Relaxed structures: In6N5As

One point defect at a time was put into In6N5As: As-on-In antisite (site 1 of 3); As-on-In antisite (site 2 of 3); As interstitial. The perfect cell has 36 atoms. Its lattice was held, and the atoms relaxed.

In6N5As (P31m), relaxed in r2SCAN+SOC:
{"group": "P31m", "cell": {"a": 6.347, "c": 5.93}, "sites": [["As", "1a", 0, 0, 0.124], ["In", "1a", 0, 0, 0.5637], ["In", "2b", "1/3", "2/3", 0.4889], ["In", "3c", 0, 0.3823, 0.9846], ["N", "2b", "1/3", "2/3", 0.1215], ["N", "3c", 0, 0.3484, 0.6192]]}

In6N5As (P31m), relaxed in r2SCAN0:
{"group": "P31m", "cell": {"a": 6.302, "c": 5.866}, "sites": [["As", "1a", 0, 0, 0.1231], ["In", "1a", 0, 0, 0.5635], ["In", "2b", "1/3", "2/3", 0.4889], ["In", "3c", 0, 0.3822, 0.9856], ["N", "2b", "1/3", "2/3", 0.1209], ["N", "3c", 0, 0.3483, 0.619]]}

A neutral As-on-In antisite (site 1 of 3) in In6N5As (P31m), 36-atom cell, relaxed in r2SCAN:
{"group": "R3", "cell": {"a": 10.995, "c": 17.795}, "sites": [["As", "3a", 0, 0, 0.4984], ["As", "9b", 0.0004, 0.6678, 0.3732], ["In", "3a", 0, 0, 0.1639], ["In", "3a", 0, 0, 0.8301], ["In", "9b", 0.0006, 0.3371, 0.1623], ["In", "9b", 0.0011, 0.6706, 0.8544], ["In", "9b", 0.2028, 0.0776, 0.6594], ["In", "9b", 0.2032, 0.0753, 0.3304], ["In", "9b", 0.2052, 0.0775, 0.9948], ["N", "3a", 0, 0, 0.0409], ["N", "3a", 0, 0, 0.3912], ["N", "3a", 0, 0, 0.7077], ["N", "9b", 0.003, 0.3353, 0.3728], ["N", "9b", 0.1862, 0.0839, 0.5337], ["N", "9b", 0.2128, 0.4503, 0.8749], ["N", "9b", 0.2163, 0.1002, 0.8733]]}

A neutral As-on-In antisite (site 1 of 3) in In6N5As (P31m), 36-atom cell, relaxed in PBEsol:
{"group": "R3", "cell": {"a": 10.961, "c": 17.749}, "sites": [["As", "3a", 0, 0, 0.165], ["As", "9b", 0.0009, 0.6667, 0.7069], ["In", "3a", 0, 0, 0.4967], ["In", "3a", 0, 0, 0.8304], ["In", "9b", 0.0005, 0.3366, 0.829], ["In", "9b", 0.0006, 0.6699, 0.5217], ["In", "9b", 0.203, 0.0752, 0.9966], ["In", "9b", 0.2031, 0.078, 0.3261], ["In", "9b", 0.2052, 0.0773, 0.6614], ["N", "3a", 0, 0, 0.0569], ["N", "3a", 0, 0, 0.3745], ["N", "3a", 0, 0, 0.7075], ["N", "9b", 0.0029, 0.3351, 0.0396], ["N", "9b", 0.1887, 0.0857, 0.2006], ["N", "9b", 0.2135, 0.4502, 0.5412], ["N", "9b", 0.2163, 0.1001, 0.5398]]}

A neutral As-on-In antisite (site 1 of 3) in In6N5As (P31m), 36-atom cell, relaxed in r2SCAN+SOC:
{"group": "R3", "cell": {"a": 10.993, "c": 17.789}, "sites": [["As", "3a", 0, 0, 0.165], ["As", "9b", 0.0005, 0.6679, 0.0398], ["In", "3a", 0, 0, 0.4968], ["In", "3a", 0, 0, 0.8306], ["In", "9b", 0.0006, 0.3371, 0.829], ["In", "9b", 0.0011, 0.6707, 0.5211], ["In", "9b", 0.2028, 0.0776, 0.326], ["In", "9b", 0.2032, 0.0753, 0.997], ["In", "9b", 0.2052, 0.0776, 0.6615], ["N", "3a", 0, 0, 0.0578], ["N", "3a", 0, 0, 0.3744], ["N", "3a", 0, 0, 0.7076], ["N", "9b", 0.003, 0.3354, 0.0395], ["N", "9b", 0.1865, 0.084, 0.2004], ["N", "9b", 0.2128, 0.4503, 0.5415], ["N", "9b", 0.2163, 0.1002, 0.5399]]}

A neutral As-on-In antisite (site 2 of 3) in In6N5As (P31m), 36-atom cell, relaxed in r2SCAN:
36
Lattice="-3.1739 5.4973 5.9316 -3.1739 -5.4973 5.9316 6.3478 0 5.9316" pbc="T T T"
As -0.038 0.065 0.792
In 0.02 -0.034 3.394
N -1.098 -1.93 3.67
N 2.22 -0.014 3.67
N -1.121 1.941 3.944
In -1.24 -2.129 5.834
In 2.464 0.009 5.834
As -1.176 2.037 5.833
N -2.915 1.885 6.529
N -0.175 3.467 6.529
N -0.007 -3.687 6.639
N 3.196 -1.838 6.639
N -3.184 -1.813 6.683
As -0.03 0.052 6.654
N 3.162 1.851 6.683
In -0.002 -3.675 8.824
In 3.183 -1.836 8.824
In -3.141 1.838 8.836
In -0.021 3.639 8.836
In -3.174 -1.806 8.869
In 3.151 1.846 8.869
In 0.002 -0.004 9.313
N 2.06 -3.568 9.599
N -1.109 -1.922 9.594
N -4.148 0.019 9.58
N 2.219 -0.001 9.594
N -1.098 1.903 9.604
N 2.058 3.602 9.58
In -3.983 -0.016 11.747
In 2.006 3.442 11.747
In 1.935 -3.351 11.752
In -1.243 -2.119 11.75
In 2.457 0.017 11.75
In -1.215 2.105 11.769
As 0.002 -0.003 12.579
In -0.016 0.027 15.184

A neutral As-on-In antisite (site 2 of 3) in In6N5As (P31m), 36-atom cell, relaxed in PBEsol:
36
Lattice="-3.1641 5.4804 5.9164 -3.1641 -5.4804 5.9164 6.3282 0 5.9164" pbc="T T T"
As -0.039 0.068 0.792
In 0.018 -0.031 3.391
N -1.096 -1.923 3.656
N 2.213 -0.013 3.656
N -1.115 1.932 3.918
In -1.239 -2.127 5.814
In 2.462 0.01 5.814
As -1.169 2.025 5.821
N -2.918 1.878 6.522
N -0.167 3.466 6.522
N -0.007 -3.677 6.623
N 3.188 -1.833 6.623
As -0.022 0.039 6.647
N -3.174 -1.807 6.667
N 3.152 1.846 6.667
In -0.003 -3.662 8.8
In -3.165 -1.803 8.845
In 3.173 -1.829 8.8
In -3.134 1.831 8.81
In 3.144 1.84 8.845
In -0.019 3.63 8.81
In 0.002 -0.003 9.301
N 2.053 -3.555 9.571
N -1.106 -1.916 9.568
N -4.136 0.018 9.553
N 2.212 0 9.568
N -1.096 1.898 9.577
N 2.053 3.591 9.553
In 1.926 -3.337 11.718
In -1.241 -2.112 11.72
In -3.97 -0.018 11.715
In 2.449 0.018 11.72
In -1.213 2.101 11.736
In 2 3.429 11.715
As 0.001 -0.002 12.553
In -0.016 0.028 15.157

A neutral As-on-In antisite (site 2 of 3) in In6N5As (P31m), 36-atom cell, relaxed in r2SCAN+SOC:
36
Lattice="-3.1734 5.4964 5.9297 -3.1734 -5.4964 5.9297 6.3467 0 5.9297" pbc="T T T"
As -0.037 0.065 0.794
In 0.02 -0.035 3.394
N -1.098 -1.93 3.668
N 2.22 -0.014 3.668
N -1.121 1.941 3.946
In -1.241 -2.13 5.831
In 2.465 0.01 5.831
As -1.176 2.036 5.832
N -2.915 1.885 6.525
N -0.175 3.467 6.525
N -0.007 -3.686 6.637
N 3.195 -1.837 6.637
As -0.03 0.053 6.65
N -3.184 -1.813 6.682
N 3.162 1.851 6.682
In -0.001 -3.674 8.822
In 3.183 -1.836 8.822
In -3.14 1.837 8.833
In -0.021 3.638 8.833
In -3.172 -1.805 8.868
In 3.149 1.845 8.868
In 0.002 -0.003 9.308
N 2.06 -3.568 9.596
N -1.108 -1.921 9.591
N -4.148 0.019 9.577
N 2.218 -0.001 9.591
N -1.098 1.902 9.6
N 2.057 3.602 9.577
In 1.935 -3.351 11.749
In -1.242 -2.119 11.746
In -3.983 -0.015 11.743
In 2.456 0.016 11.746
In 2.005 3.442 11.743
In -1.215 2.105 11.764
As 0.001 -0.002 12.575
In -0.016 0.027 15.179

A neutral As-on-In antisite (site 2 of 3) in In6N5As (P31m), 36-atom cell, relaxed in HSE06:
36
Lattice="-3.1688 5.4885 5.8851 -3.1688 -5.4885 5.8851 6.3376 0 5.8851" pbc="T T T"
As -0.035 0.061 0.799
In 0.023 -0.04 3.393
N -1.099 -1.931 3.639
N 2.222 -0.013 3.639
N -1.128 1.954 3.919
In -1.242 -2.134 5.793
In 2.469 0.008 5.793
As -1.173 2.031 5.786
N -2.906 1.882 6.464
N -0.176 3.458 6.464
N -0.006 -3.684 6.583
N -3.181 -1.809 6.633
N 3.193 -1.837 6.583
As -0.025 0.044 6.587
N 3.157 1.85 6.633
In 0.001 -3.67 8.756
In -3.164 -1.793 8.808
In 3.178 -1.836 8.756
In -3.137 1.836 8.765
In 3.135 1.844 8.808
In -0.021 3.635 8.765
In 0 -0.001 9.241
N 2.056 -3.562 9.524
N -1.105 -1.919 9.514
N -4.146 0.022 9.5
N 2.214 -0.003 9.514
N -1.098 1.902 9.519
N 2.054 3.601 9.5
In 1.933 -3.348 11.667
In -1.242 -2.116 11.66
In -3.973 -0.019 11.658
In 2.453 0.017 11.66
In -1.217 2.108 11.674
In 2.003 3.431 11.658
As -0.001 0.001 12.473
In -0.017 0.029 15.069

A neutral As interstitial in In6N5As (P31m), 36-atom cell, relaxed in r2SCAN:
37
Lattice="-3.1739 5.4973 5.9316 -3.1739 -5.4973 5.9316 6.3478 0 5.9316" pbc="T T T"
As -0.144 0.113 0.683
As 0.156 1.308 2.782
N -1.237 2.33 3.531
N -1.155 -2.191 3.744
N 2.626 -0.137 3.744
In 0.512 -0.854 3.869
In -1.168 2.111 5.731
In -1.282 -2.208 5.924
In 2.637 0.032 5.897
As 0.065 -0.009 6.507
N -3.204 -1.688 6.598
N -3.103 1.86 6.601
N 3.158 1.955 6.586
N 0.006 3.676 6.591
N 0.028 -3.681 6.682
N 3.191 -1.86 6.663
In 3.13 1.944 8.74
In -0.027 -3.643 8.844
In 3.223 -1.811 8.814
In -3.115 -1.477 8.753
In -3.144 1.749 8.771
In 0.192 3.589 8.759
In 0.078 0.069 9.176
N -1.053 -1.764 9.528
N 2.276 0.071 9.482
N -1.072 1.949 9.55
N 2.046 -3.487 9.554
N 2.164 3.635 9.647
N -4.188 0.097 9.676
In 2.435 0.101 11.63
In 1.914 -3.212 11.671
In -1.212 -1.974 11.671
In -1.207 2.093 11.744
In -3.974 0.025 11.825
In 1.958 3.371 11.779
As 0.056 0.045 12.612
In -0.026 0.099 15.215

A neutral As interstitial in In6N5As (P31m), 36-atom cell, relaxed in PBEsol:
37
Lattice="-3.1641 5.4804 5.9164 -3.1641 -5.4804 5.9164 6.3282 0 5.9164" pbc="T T T"
As -0.152 0.095 0.686
As 0.187 1.31 2.773
N -1.222 2.325 3.521
N -1.162 -2.187 3.735
N 2.624 -0.13 3.725
In 0.505 -0.854 3.866
In -1.158 2.099 5.709
In -1.281 -2.206 5.911
In 2.632 0.033 5.873
As 0.068 -0.014 6.498
N 3.177 -1.857 6.644
N -3.196 -1.685 6.59
N -3.088 1.849 6.583
N 3.148 1.95 6.57
N 0.007 3.662 6.573
N 0.028 -3.672 6.666
In -3.113 -1.459 8.735
In -3.136 1.749 8.743
In 3.129 1.939 8.717
In 0.19 3.577 8.73
In -0.021 -3.626 8.819
In 3.211 -1.802 8.787
In 0.078 0.071 9.162
N 2.04 -3.471 9.533
N -1.055 -1.76 9.499
N 2.271 0.074 9.454
N -1.071 1.946 9.518
N 2.157 3.623 9.619
N -4.182 0.108 9.658
In 1.912 -3.208 11.648
In -1.207 -1.966 11.64
In 2.429 0.096 11.597
In -1.21 2.09 11.703
In 1.945 3.344 11.742
In -3.969 0.023 11.801
As 0.056 0.05 12.586
In -0.032 0.102 15.188

A neutral As interstitial in In6N5As (P31m), 36-atom cell, relaxed in r2SCAN+SOC:
37
Lattice="-3.1734 5.4964 5.9297 -3.1734 -5.4964 5.9297 6.3467 0 5.9297" pbc="T T T"
As -0.142 0.112 0.683
As 0.156 1.308 2.781
N -1.237 2.331 3.53
N -1.155 -2.191 3.743
N 2.625 -0.137 3.742
In 0.511 -0.854 3.868
In -1.168 2.113 5.729
In -1.282 -2.207 5.922
In 2.635 0.032 5.895
As 0.063 -0.007 6.504
N -3.203 -1.687 6.595
N -3.103 1.861 6.599
N 3.158 1.953 6.584
N 0.007 3.676 6.589
N 0.028 -3.679 6.68
N 3.19 -1.86 6.661
In 3.129 1.944 8.738
In -0.027 -3.643 8.841
In 3.222 -1.811 8.812
In -3.114 -1.476 8.75
In -3.143 1.749 8.768
In 0.192 3.588 8.756
In 0.078 0.068 9.172
N -1.052 -1.765 9.525
N 2.276 0.071 9.479
N -1.071 1.948 9.546
N 2.046 -3.487 9.551
N 2.164 3.634 9.644
N -4.187 0.097 9.673
In 2.434 0.101 11.627
In 1.915 -3.213 11.668
In -1.211 -1.975 11.668
In -1.206 2.092 11.74
In -3.972 0.025 11.821
In 1.957 3.372 11.775
As 0.055 0.045 12.608
In -0.026 0.098 15.209

A neutral As interstitial in In6N5As (P31m), 36-atom cell, relaxed in HSE06:
37
Lattice="-3.1688 5.4885 5.8851 -3.1688 -5.4885 5.8851 6.3376 0 5.8851" pbc="T T T"
As -0.14 0.108 0.673
As 0.158 1.308 2.755
N -1.232 2.321 3.494
N -1.148 -2.182 3.709
N 2.604 -0.137 3.705
In 0.501 -0.844 3.844
In -1.167 2.114 5.687
In 2.628 0.029 5.848
In -1.278 -2.205 5.88
N -3.194 -1.691 6.544
As 0.061 -0.004 6.461
N -3.097 1.859 6.545
N 3.154 1.944 6.53
N 0.007 3.672 6.534
N 0.027 -3.674 6.626
N 3.189 -1.854 6.61
In -3.111 -1.475 8.69
In -3.137 1.75 8.706
In 3.125 1.94 8.677
In 0.188 3.585 8.695
In -0.023 -3.638 8.777
In 3.218 -1.809 8.75
In 0.078 0.066 9.125
N 2.274 0.069 9.408
N 2.045 -3.484 9.479
N -1.054 -1.767 9.453
N -1.07 1.947 9.472
N -4.18 0.099 9.593
N 2.16 3.632 9.567
In 2.439 0.098 11.546
In 1.911 -3.208 11.587
In -1.21 -1.979 11.587
In -3.962 0.026 11.733
In -1.208 2.101 11.654
In 1.952 3.362 11.688
As 0.055 0.048 12.498
In -0.024 0.099 15.094
